Relaxed structures: Sr2Fe2OS2F2

In Sr2Fe2OS2F2, the spins of the Fe atoms were started parallel, alternating in sign from one plane of Fe to the next, or absent. The atoms, the lattice and the sizes of the moments relaxed in each state.

Sr2Fe2OS2F2 (I4/mmm), spins ferromagnetic, relaxed in PBE (Quantum ESPRESSO):
{"group": "I4/mmm", "cell": {"a": 4.029, "c": 18.271}, "sites": [["F", "4d", 0, 0.5, 0.25], ["Fe", "4c", 0, 0.5, 0], ["O", "2b", 0, 0, 0.5], ["S", "4e", 0, 0, 0.0923], ["Sr", "4e", 0, 0, 0.3296]]}

Sr2Fe2OS2F2 (I4/mmm), spins alternating (101) planes, relaxed in PBE (Quantum ESPRESSO):
{"group": "I4/mmm", "cell": {"a": 4.015, "c": 18.178}, "sites": [["F", "4d", 0, 0.5, 0.25], ["Fe", "4c", 0, 0.5, 0], ["O", "2b", 0, 0, 0.5], ["S", "4e", 0, 0, 0.0912], ["Sr", "4e", 0, 0, 0.3304]]}

Sr2Fe2OS2F2 (I4/mmm), no spin, relaxed in PBE (Quantum ESPRESSO):
{"group": "I4/mmm", "cell": {"a": 3.904, "c": 17.584}, "sites": [["F", "4d", 0, 0.5, 0.25], ["Fe", "4c", 0, 0.5, 0], ["O", "2b", 0, 0, 0.5], ["S", "4e", 0, 0, 0.0828], ["Sr", "4e", 0, 0, 0.3357]]}
